Relaxed structures: MgCd2Zn2S5

Biaxial strain was applied to MgCd2Zn2S5 in the (001) plane. Positive strain is tensile. Indices refer to the conventional cell of the ordered crystal (Imm2). On the tetragonal axes of the simpler crystal in which Mg and Zn aren't told apart, (001) is of the type {001}. The atoms and the rest of the lattice relaxed, so that the only stress is the imposed one.

MgCd2Zn2S5 (Imm2), relaxed in HSEsol (our DFT code):
{"group": "Imm2", "cell": {"a": 3.942, "b": 3.944, "c": 28.19}, "sites": [["Cd", "2b", 0, 0.5, 0.4024], ["Cd", "2b", 0, 0.5, 0.7933], ["Mg", "2b", 0, 0.5, 0.0073], ["S", "2a", 0, 0, 0.1485], ["S", "2a", 0, 0, 0.3479], ["S", "2a", 0, 0, 0.5578], ["S", "2a", 0, 0, 0.7387], ["S", "2a", 0, 0, 0.9572], ["Zn", "2b", 0, 0.5, 0.1936], ["Zn", "2b", 0, 0.5, 0.6032]]}

MgCd2Zn2S5 (Imm2), relaxed in BLYP (SIESTA):
{"group": "Imm2", "cell": {"a": 4.1, "b": 4.101, "c": 29.149}, "sites": [["Cd", "2a", 0, 0, 0.4031], ["Cd", "2a", 0, 0, 0.7938], ["Mg", "2a", 0, 0, 0.0071], ["S", "2b", 0, 0.5, 0.148], ["S", "2b", 0, 0.5, 0.3485], ["S", "2b", 0, 0.5, 0.5564], ["S", "2b", 0, 0.5, 0.7389], ["S", "2b", 0, 0.5, 0.9582], ["Zn", "2a", 0, 0, 0.1936], ["Zn", "2a", 0, 0, 0.6023]]}

MgCd2Zn2S5 (Imm2), -1% biaxial strain in the (001) plane, relaxed in HSE06 (our DFT code):
{"group": "Imm2", "cell": {"a": 3.945, "b": 3.946, "c": 28.834}, "sites": [["Cd", "2b", 0, 0.5, 0.4028], ["Cd", "2b", 0, 0.5, 0.7936], ["Mg", "2b", 0, 0.5, 0.0072], ["S", "2a", 0, 0, 0.1482], ["S", "2a", 0, 0, 0.3482], ["S", "2a", 0, 0, 0.5572], ["S", "2a", 0, 0, 0.7389], ["S", "2a", 0, 0, 0.9576], ["Zn", "2b", 0, 0.5, 0.1936], ["Zn", "2b", 0, 0.5, 0.6027]]}

MgCd2Zn2S5 (Imm2), -1% biaxial strain in the (001) plane, relaxed in PBEsol (our DFT code):
{"group": "Imm2", "cell": {"a": 3.902, "b": 3.906, "c": 28.612}, "sites": [["Cd", "2a", 0, 0, 0.4022], ["Cd", "2a", 0, 0, 0.7931], ["Mg", "2a", 0, 0, 0.0075], ["S", "2b", 0, 0.5, 0.1486], ["S", "2b", 0, 0.5, 0.3477], ["S", "2b", 0, 0.5, 0.5584], ["S", "2b", 0, 0.5, 0.7383], ["S", "2b", 0, 0.5, 0.9571], ["Zn", "2a", 0, 0, 0.1935], ["Zn", "2a", 0, 0, 0.6035]]}

MgCd2Zn2S5 (Imm2), -1% biaxial strain in the (001) plane, relaxed in r2SCAN (our DFT code):
{"group": "Imm2", "cell": {"a": 3.927, "b": 3.93, "c": 28.814}, "sites": [["Cd", "2a", 0, 0, 0.4028], ["Cd", "2a", 0, 0, 0.793], ["Mg", "2a", 0, 0, 0.0078], ["S", "2b", 0, 0.5, 0.1482], ["S", "2b", 0, 0.5, 0.348], ["S", "2b", 0, 0.5, 0.558], ["S", "2b", 0, 0.5, 0.738], ["S", "2b", 0, 0.5, 0.958], ["Zn", "2a", 0, 0, 0.1932], ["Zn", "2a", 0, 0, 0.6031]]}

MgCd2Zn2S5 (Imm2), -1% biaxial strain in the (001) plane, relaxed in HSEsol (our DFT code):
{"group": "Imm2", "cell": {"a": 3.903, "b": 3.905, "c": 28.558}, "sites": [["Cd", "2b", 0, 0.5, 0.4024], ["Cd", "2b", 0, 0.5, 0.7934], ["Mg", "2b", 0, 0.5, 0.0073], ["S", "2a", 0, 0, 0.1485], ["S", "2a", 0, 0, 0.3479], ["S", "2a", 0, 0, 0.5578], ["S", "2a", 0, 0, 0.7388], ["S", "2a", 0, 0, 0.9571], ["Zn", "2b", 0, 0.5, 0.1937], ["Zn", "2b", 0, 0.5, 0.6031]]}

MgCd2Zn2S5 (Imm2), -0.5% biaxial strain in the (001) plane, relaxed in HSE06 (our DFT code):
{"group": "Imm2", "cell": {"a": 3.965, "b": 3.966, "c": 28.653}, "sites": [["Cd", "2b", 0, 0.5, 0.4028], ["Cd", "2b", 0, 0.5, 0.7936], ["Mg", "2b", 0, 0.5, 0.0073], ["S", "2a", 0, 0, 0.1482], ["S", "2a", 0, 0, 0.3482], ["S", "2a", 0, 0, 0.5572], ["S", "2a", 0, 0, 0.7388], ["S", "2a", 0, 0, 0.9577], ["Zn", "2b", 0, 0.5, 0.1935], ["Zn", "2b", 0, 0.5, 0.6027]]}

MgCd2Zn2S5 (Imm2), -0.5% biaxial strain in the (001) plane, relaxed in PBEsol (our DFT code):
{"group": "Imm2", "cell": {"a": 3.922, "b": 3.925, "c": 28.429}, "sites": [["Cd", "2a", 0, 0, 0.4023], ["Cd", "2a", 0, 0, 0.7931], ["Mg", "2a", 0, 0, 0.0075], ["S", "2b", 0, 0.5, 0.1486], ["S", "2b", 0, 0.5, 0.3477], ["S", "2b", 0, 0.5, 0.5584], ["S", "2b", 0, 0.5, 0.7383], ["S", "2b", 0, 0.5, 0.9571], ["Zn", "2a", 0, 0, 0.1935], ["Zn", "2a", 0, 0, 0.6035]]}

MgCd2Zn2S5 (Imm2), -0.5% biaxial strain in the (001) plane, relaxed in r2SCAN (our DFT code):
{"group": "Imm2", "cell": {"a": 3.947, "b": 3.949, "c": 28.632}, "sites": [["Cd", "2a", 0, 0, 0.4028], ["Cd", "2a", 0, 0, 0.793], ["Mg", "2a", 0, 0, 0.0078], ["S", "2b", 0, 0.5, 0.1482], ["S", "2b", 0, 0.5, 0.3479], ["S", "2b", 0, 0.5, 0.558], ["S", "2b", 0, 0.5, 0.7379], ["S", "2b", 0, 0.5, 0.958], ["Zn", "2a", 0, 0, 0.1931], ["Zn", "2a", 0, 0, 0.6031]]}

MgCd2Zn2S5 (Imm2), -0.5% biaxial strain in the (001) plane, relaxed in HSEsol (our DFT code):
{"group": "Imm2", "cell": {"a": 3.922, "b": 3.925, "c": 28.374}, "sites": [["Cd", "2b", 0, 0.5, 0.4024], ["Cd", "2b", 0, 0.5, 0.7934], ["Mg", "2b", 0, 0.5, 0.0073], ["S", "2a", 0, 0, 0.1485], ["S", "2a", 0, 0, 0.3479], ["S", "2a", 0, 0, 0.5578], ["S", "2a", 0, 0, 0.7387], ["S", "2a", 0, 0, 0.9572], ["Zn", "2b", 0, 0.5, 0.1936], ["Zn", "2b", 0, 0.5, 0.6032]]}

MgCd2Zn2S5 (Imm2), +0.5% biaxial strain in the (001) plane, relaxed in HSE06 (our DFT code):
{"group": "Imm2", "cell": {"a": 4.005, "b": 4.006, "c": 28.286}, "sites": [["Cd", "2b", 0, 0.5, 0.4029], ["Cd", "2b", 0, 0.5, 0.7935], ["Mg", "2b", 0, 0.5, 0.0074], ["S", "2a", 0, 0, 0.1482], ["S", "2a", 0, 0, 0.3482], ["S", "2a", 0, 0, 0.5572], ["S", "2a", 0, 0, 0.7387], ["S", "2a", 0, 0, 0.9578], ["Zn", "2b", 0, 0.5, 0.1935], ["Zn", "2b", 0, 0.5, 0.6027]]}

MgCd2Zn2S5 (Imm2), +0.5% biaxial strain in the (001) plane, relaxed in PBEsol (our DFT code):
{"group": "Imm2", "cell": {"a": 3.962, "b": 3.965, "c": 28.054}, "sites": [["Cd", "2a", 0, 0, 0.4023], ["Cd", "2a", 0, 0, 0.793], ["Mg", "2a", 0, 0, 0.0076], ["S", "2b", 0, 0.5, 0.1486], ["S", "2b", 0, 0.5, 0.3477], ["S", "2b", 0, 0.5, 0.5585], ["S", "2b", 0, 0.5, 0.7382], ["S", "2b", 0, 0.5, 0.9572], ["Zn", "2a", 0, 0, 0.1934], ["Zn", "2a", 0, 0, 0.6035]]}

MgCd2Zn2S5 (Imm2), +0.5% biaxial strain in the (001) plane, relaxed in r2SCAN (our DFT code):
{"group": "Imm2", "cell": {"a": 3.986, "b": 3.989, "c": 28.259}, "sites": [["Cd", "2a", 0, 0, 0.4028], ["Cd", "2a", 0, 0, 0.7929], ["Mg", "2a", 0, 0, 0.0079], ["S", "2b", 0, 0.5, 0.1482], ["S", "2b", 0, 0.5, 0.3479], ["S", "2b", 0, 0.5, 0.5581], ["S", "2b", 0, 0.5, 0.7378], ["S", "2b", 0, 0.5, 0.9581], ["Zn", "2a", 0, 0, 0.193], ["Zn", "2a", 0, 0, 0.6032]]}

MgCd2Zn2S5 (Imm2), +0.5% biaxial strain in the (001) plane, relaxed in HSEsol (our DFT code):
{"group": "Imm2", "cell": {"a": 3.962, "b": 3.964, "c": 28.0}, "sites": [["Cd", "2b", 0, 0.5, 0.4025], ["Cd", "2b", 0, 0.5, 0.7933], ["Mg", "2b", 0, 0.5, 0.0074], ["S", "2a", 0, 0, 0.1485], ["S", "2a", 0, 0, 0.3479], ["S", "2a", 0, 0, 0.5579], ["S", "2a", 0, 0, 0.7386], ["S", "2a", 0, 0, 0.9573], ["Zn", "2b", 0, 0.5, 0.1936], ["Zn", "2b", 0, 0.5, 0.6032]]}

MgCd2Zn2S5 (Imm2), +1% biaxial strain in the (001) plane, relaxed in HSE06 (our DFT code):
{"group": "Imm2", "cell": {"a": 4.025, "b": 4.026, "c": 28.099}, "sites": [["Cd", "2a", 0, 0, 0.4029], ["Cd", "2a", 0, 0, 0.7935], ["Mg", "2a", 0, 0, 0.0074], ["S", "2b", 0, 0.5, 0.1481], ["S", "2b", 0, 0.5, 0.3482], ["S", "2b", 0, 0.5, 0.5572], ["S", "2b", 0, 0.5, 0.7386], ["S", "2b", 0, 0.5, 0.9579], ["Zn", "2a", 0, 0, 0.1934], ["Zn", "2a", 0, 0, 0.6027]]}

MgCd2Zn2S5 (Imm2), +1% biaxial strain in the (001) plane, relaxed in PBEsol (our DFT code):
{"group": "Imm2", "cell": {"a": 3.981, "b": 3.984, "c": 27.863}, "sites": [["Cd", "2b", 0, 0.5, 0.4023], ["Cd", "2b", 0, 0.5, 0.7929], ["Mg", "2b", 0, 0.5, 0.0077], ["S", "2a", 0, 0, 0.1486], ["S", "2a", 0, 0, 0.3477], ["S", "2a", 0, 0, 0.5585], ["S", "2a", 0, 0, 0.7381], ["S", "2a", 0, 0, 0.9573], ["Zn", "2b", 0, 0.5, 0.1934], ["Zn", "2b", 0, 0.5, 0.6035]]}

MgCd2Zn2S5 (Imm2), +1% biaxial strain in the (001) plane, relaxed in r2SCAN (our DFT code):
{"group": "Imm2", "cell": {"a": 4.006, "b": 4.009, "c": 28.069}, "sites": [["Cd", "2b", 0, 0.5, 0.4029], ["Cd", "2b", 0, 0.5, 0.7928], ["Mg", "2b", 0, 0.5, 0.008], ["S", "2a", 0, 0, 0.1482], ["S", "2a", 0, 0, 0.3479], ["S", "2a", 0, 0, 0.5581], ["S", "2a", 0, 0, 0.7377], ["S", "2a", 0, 0, 0.9582], ["Zn", "2b", 0, 0.5, 0.193], ["Zn", "2b", 0, 0.5, 0.6032]]}

MgCd2Zn2S5 (Imm2), +1% biaxial strain in the (001) plane, relaxed in HSEsol (our DFT code):
{"group": "Imm2", "cell": {"a": 3.982, "b": 3.984, "c": 27.81}, "sites": [["Cd", "2a", 0, 0, 0.4025], ["Cd", "2a", 0, 0, 0.7932], ["Mg", "2a", 0, 0, 0.0074], ["S", "2b", 0, 0.5, 0.1484], ["S", "2b", 0, 0.5, 0.3479], ["S", "2b", 0, 0.5, 0.5579], ["S", "2b", 0, 0.5, 0.7385], ["S", "2b", 0, 0.5, 0.9573], ["Zn", "2a", 0, 0, 0.1935], ["Zn", "2a", 0, 0, 0.6032]]}

MgCd2Zn2S5 (Imm2), +1% biaxial strain in the (001) plane, relaxed in BLYP (SIESTA):
{"group": "Imm2", "cell": {"a": 4.141, "b": 4.142, "c": 28.797}, "sites": [["Cd", "2b", 0, 0.5, 0.4032], ["Cd", "2b", 0, 0.5, 0.7938], ["Mg", "2b", 0, 0.5, 0.0072], ["S", "2a", 0, 0, 0.1479], ["S", "2a", 0, 0, 0.3485], ["S", "2a", 0, 0, 0.5564], ["S", "2a", 0, 0, 0.7388], ["S", "2a", 0, 0, 0.9584], ["Zn", "2b", 0, 0.5, 0.1935], ["Zn", "2b", 0, 0.5, 0.6023]]}

MgCd2Zn2S5 (Imm2), +1% biaxial strain in the (001) plane, other dimensions held, relaxed in HSE06 (our DFT code):
{"group": "Imm2", "cell": {"a": 4.025, "b": 4.026, "c": 28.471}, "sites": [["Cd", "2b", 0, 0.5, 0.4028], ["Cd", "2b", 0, 0.5, 0.7935], ["Mg", "2b", 0, 0.5, 0.0073], ["S", "2a", 0, 0, 0.1482], ["S", "2a", 0, 0, 0.3482], ["S", "2a", 0, 0, 0.5572], ["S", "2a", 0, 0, 0.7388], ["S", "2a", 0, 0, 0.9577], ["Zn", "2b", 0, 0.5, 0.1935], ["Zn", "2b", 0, 0.5, 0.6027]]}

MgCd2Zn2S5 (Imm2), +1% biaxial strain in the (001) plane, other dimensions held, relaxed in PBEsol (our DFT code):
{"group": "Imm2", "cell": {"a": 3.981, "b": 3.984, "c": 28.242}, "sites": [["Cd", "2a", 0, 0, 0.4022], ["Cd", "2a", 0, 0, 0.793], ["Mg", "2a", 0, 0, 0.0076], ["S", "2b", 0, 0.5, 0.1486], ["S", "2b", 0, 0.5, 0.3477], ["S", "2b", 0, 0.5, 0.5585], ["S", "2b", 0, 0.5, 0.7383], ["S", "2b", 0, 0.5, 0.9571], ["Zn", "2a", 0, 0, 0.1935], ["Zn", "2a", 0, 0, 0.6035]]}

MgCd2Zn2S5 (Imm2), +1% biaxial strain in the (001) plane, other dimensions held, relaxed in r2SCAN (our DFT code):
{"group": "Imm2", "cell": {"a": 4.006, "b": 4.009, "c": 28.449}, "sites": [["Cd", "2a", 0, 0, 0.4028], ["Cd", "2a", 0, 0, 0.7929], ["Mg", "2a", 0, 0, 0.0078], ["S", "2b", 0, 0.5, 0.1483], ["S", "2b", 0, 0.5, 0.3479], ["S", "2b", 0, 0.5, 0.5581], ["S", "2b", 0, 0.5, 0.7379], ["S", "2b", 0, 0.5, 0.958], ["Zn", "2a", 0, 0, 0.1931], ["Zn", "2a", 0, 0, 0.6032]]}

MgCd2Zn2S5 (Imm2), +1% biaxial strain in the (001) plane, other dimensions held, relaxed in HSEsol (our DFT code):
{"group": "Imm2", "cell": {"a": 3.982, "b": 3.984, "c": 28.191}, "sites": [["Cd", "2a", 0, 0, 0.4024], ["Cd", "2a", 0, 0, 0.7933], ["Mg", "2a", 0, 0, 0.0073], ["S", "2b", 0, 0.5, 0.1485], ["S", "2b", 0, 0.5, 0.3479], ["S", "2b", 0, 0.5, 0.5579], ["S", "2b", 0, 0.5, 0.7387], ["S", "2b", 0, 0.5, 0.9571], ["Zn", "2a", 0, 0, 0.1936], ["Zn", "2a", 0, 0, 0.6032]]}
